Relaxed structures: NbAgGa2

In NbAgGa2, one Ga atom in 16 was replaced by Al, Zn or Ge. All runs used one cell of 32 atoms, in which the atoms and the lattice relaxed.

NbAgGa2 (P4/mmm), relaxed in r2SCAN:
{"group": "P4/mmm", "cell": {"a": 4.135, "c": 3.782}, "sites": [["Ag", "1c", 0.5, 0.5, 0], ["Ga", "2e", 0, 0.5, 0.5], ["Nb", "1a", 0, 0, 0]]}

NbAgGa2 (P4/mmm), relaxed in PBEsol:
{"group": "P4/mmm", "cell": {"a": 4.112, "c": 3.751}, "sites": [["Ag", "1c", 0.5, 0.5, 0], ["Ga", "2e", 0, 0.5, 0.5], ["Nb", "1a", 0, 0, 0]]}

NbAgGa2 (P4/mmm), relaxed in r2SCAN+rVV10:
{"group": "P4/mmm", "cell": {"a": 4.12, "c": 3.768}, "sites": [["Ag", "1c", 0.5, 0.5, 0], ["Ga", "2e", 0, 0.5, 0.5], ["Nb", "1a", 0, 0, 0]]}

NbAgGa2 (P4/mmm), relaxed in HSE06:
{"group": "P4/mmm", "cell": {"a": 4.135, "c": 3.794}, "sites": [["Ag", "1c", 0.5, 0.5, 0], ["Ga", "2e", 0, 0.5, 0.5], ["Nb", "1a", 0, 0, 0]]}

Al substituting for Ga in NbAgGa2 (P4/mmm), 1 in 16, relaxed in r2SCAN:
{"group": "Immm", "cell": {"a": 8.256, "b": 8.281, "c": 15.137}, "sites": [["Ag", "8m", 0.2472, 0.5, 0.1239], ["Ag", "8m", 0.2488, 0.5, 0.3755], ["Al", "2d", 0, 0.5, 0], ["Ga", "2a", 0, 0, 0], ["Ga", "2b", 0, 0.5, 0.5], ["Ga", "2c", 0, 0, 0.5], ["Ga", "4i", 0, 0, 0.2506], ["Ga", "4j", 0, 0.5, 0.2501], ["Ga", "8k", 0.25, 0.25, 0.25], ["Ga", "8n", 0.2483, 0.2515, 0], ["Nb", "8l", 0, 0.2475, 0.1259], ["Nb", "8l", 0, 0.2494, 0.3751]]}

Al substituting for Ga in NbAgGa2 (P4/mmm), 1 in 16, relaxed in PBEsol:
{"group": "Immm", "cell": {"a": 8.209, "b": 8.235, "c": 15.014}, "sites": [["Ag", "8m", 0.2472, 0.5, 0.124], ["Ag", "8m", 0.2487, 0.5, 0.3755], ["Al", "2d", 0, 0.5, 0], ["Ga", "2a", 0, 0, 0], ["Ga", "2b", 0, 0.5, 0.5], ["Ga", "2c", 0, 0, 0.5], ["Ga", "4i", 0, 0, 0.2507], ["Ga", "4j", 0, 0.5, 0.25], ["Ga", "8k", 0.25, 0.25, 0.25], ["Ga", "8n", 0.2484, 0.2512, 0], ["Nb", "8l", 0, 0.2472, 0.1259], ["Nb", "8l", 0, 0.2493, 0.3752]]}

Al substituting for Ga in NbAgGa2 (P4/mmm), 1 in 16, relaxed in HSE06:
{"group": "Immm", "cell": {"a": 8.256, "b": 8.279, "c": 15.178}, "sites": [["Ag", "8m", 0.2479, 0.5, 0.1241], ["Ag", "8m", 0.2492, 0.5, 0.3754], ["Al", "2d", 0, 0.5, 0], ["Ga", "2a", 0, 0, 0], ["Ga", "2b", 0, 0.5, 0.5], ["Ga", "2c", 0, 0, 0.5], ["Ga", "4i", 0, 0, 0.2504], ["Ga", "4j", 0, 0.5, 0.2501], ["Ga", "8k", 0.25, 0.25, 0.25], ["Ga", "8n", 0.2485, 0.2511, 0], ["Nb", "8l", 0, 0.2482, 0.1257], ["Nb", "8l", 0, 0.2496, 0.3751]]}

Zn substituting for Ga in NbAgGa2 (P4/mmm), 1 in 16, relaxed in r2SCAN:
{"group": "Immm", "cell": {"a": 8.237, "b": 8.287, "c": 15.135}, "sites": [["Ag", "8m", 0.2451, 0, 0.1239], ["Ag", "8m", 0.2474, 0, 0.3756], ["Ga", "2b", 0, 0.5, 0.5], ["Ga", "2c", 0, 0, 0.5], ["Ga", "2d", 0, 0.5, 0], ["Ga", "4i", 0, 0, 0.2493], ["Ga", "4j", 0, 0.5, 0.2512], ["Ga", "8k", 0.25, 0.25, 0.25], ["Ga", "8n", 0.2462, 0.2466, 0], ["Nb", "8l", 0, 0.2514, 0.3754], ["Nb", "8l", 0, 0.255, 0.1266], ["Zn", "2a", 0, 0, 0]]}

Zn substituting for Ga in NbAgGa2 (P4/mmm), 1 in 16, relaxed in PBEsol:
{"group": "Immm", "cell": {"a": 8.193, "b": 8.239, "c": 15.007}, "sites": [["Ag", "8m", 0.2452, 0.5, 0.1239], ["Ag", "8m", 0.2476, 0.5, 0.3756], ["Ga", "2a", 0, 0, 0], ["Ga", "2b", 0, 0.5, 0.5], ["Ga", "2c", 0, 0, 0.5], ["Ga", "4i", 0, 0, 0.2513], ["Ga", "4j", 0, 0.5, 0.2495], ["Ga", "8k", 0.25, 0.25, 0.25], ["Ga", "8n", 0.2462, 0.2535, 0], ["Nb", "8l", 0, 0.2451, 0.1267], ["Nb", "8l", 0, 0.2486, 0.3754], ["Zn", "2d", 0, 0.5, 0]]}

Zn substituting for Ga in NbAgGa2 (P4/mmm), 1 in 16, relaxed in HSE06:
{"group": "Immm", "cell": {"a": 8.229, "b": 8.276, "c": 15.198}, "sites": [["Ag", "8m", 0.2455, 0.5, 0.1239], ["Ag", "8m", 0.2473, 0.5, 0.3757], ["Ga", "2a", 0, 0, 0], ["Ga", "2b", 0, 0.5, 0.5], ["Ga", "2c", 0, 0, 0.5], ["Ga", "4i", 0, 0, 0.2509], ["Ga", "4j", 0, 0.5, 0.2491], ["Ga", "8k", 0.25, 0.25, 0.25], ["Ga", "8n", 0.2462, 0.2532, 0], ["Nb", "8l", 0, 0.2446, 0.1268], ["Nb", "8l", 0, 0.2487, 0.3752], ["Zn", "2d", 0, 0.5, 0]]}

Ge substituting for Ga in NbAgGa2 (P4/mmm), 1 in 16, relaxed in r2SCAN:
{"group": "Immm", "cell": {"a": 8.261, "b": 8.306, "c": 15.103}, "sites": [["Ag", "8l", 0, 0.2533, 0.3745], ["Ag", "8l", 0, 0.2553, 0.126], ["Ga", "2b", 0, 0.5, 0.5], ["Ga", "2c", 0, 0, 0.5], ["Ga", "2d", 0, 0.5, 0], ["Ga", "4i", 0, 0, 0.2505], ["Ga", "4j", 0, 0.5, 0.2514], ["Ga", "8k", 0.25, 0.25, 0.25], ["Ga", "8n", 0.2472, 0.2463, 0.5], ["Ge", "2a", 0, 0, 0], ["Nb", "8m", 0.2437, 0, 0.123], ["Nb", "8m", 0.2483, 0, 0.3745]]}

Ge substituting for Ga in NbAgGa2 (P4/mmm), 1 in 16, relaxed in PBEsol:
{"group": "Immm", "cell": {"a": 8.217, "b": 8.265, "c": 14.961}, "sites": [["Ag", "8l", 0, 0.2536, 0.3746], ["Ag", "8l", 0, 0.2556, 0.126], ["Ga", "2b", 0, 0.5, 0.5], ["Ga", "2c", 0, 0, 0.5], ["Ga", "2d", 0, 0.5, 0], ["Ga", "4i", 0, 0, 0.2505], ["Ga", "4j", 0, 0.5, 0.2516], ["Ga", "8k", 0.25, 0.25, 0.25], ["Ga", "8n", 0.2474, 0.2464, 0.5], ["Ge", "2a", 0, 0, 0], ["Nb", "8m", 0.2431, 0, 0.1228], ["Nb", "8m", 0.2481, 0, 0.3744]]}

Ge substituting for Ga in NbAgGa2 (P4/mmm), 1 in 16, relaxed in r2SCAN+rVV10:
{"group": "Immm", "cell": {"a": 8.232, "b": 8.278, "c": 15.043}, "sites": [["Ag", "8l", 0, 0.2448, 0.374], ["Ag", "8l", 0, 0.2468, 0.1255], ["Ga", "2a", 0, 0, 0], ["Ga", "2c", 0, 0, 0.5], ["Ga", "2d", 0, 0.5, 0], ["Ga", "4i", 0, 0, 0.2486], ["Ga", "4j", 0, 0.5, 0.2495], ["Ga", "8k", 0.25, 0.25, 0.25], ["Ga", "8n", 0.2472, 0.2536, 0], ["Ge", "2b", 0, 0.5, 0.5], ["Nb", "8m", 0.2438, 0.5, 0.3769], ["Nb", "8m", 0.2484, 0.5, 0.1255]]}

Ge substituting for Ga in NbAgGa2 (P4/mmm), 1 in 16, relaxed in HSE06:
{"group": "Immm", "cell": {"a": 8.257, "b": 8.308, "c": 15.144}, "sites": [["Ag", "8l", 0, 0.2455, 0.3742], ["Ag", "8l", 0, 0.2473, 0.1254], ["Ga", "2a", 0, 0, 0], ["Ga", "2c", 0, 0, 0.5], ["Ga", "2d", 0, 0.5, 0], ["Ga", "4i", 0, 0, 0.2488], ["Ga", "4j", 0, 0.5, 0.2495], ["Ga", "8k", 0.25, 0.25, 0.25], ["Ga", "8n", 0.2476, 0.2536, 0], ["Ge", "2b", 0, 0.5, 0.5], ["Nb", "8m", 0.2441, 0.5, 0.377], ["Nb", "8m", 0.2488, 0.5, 0.1255]]}
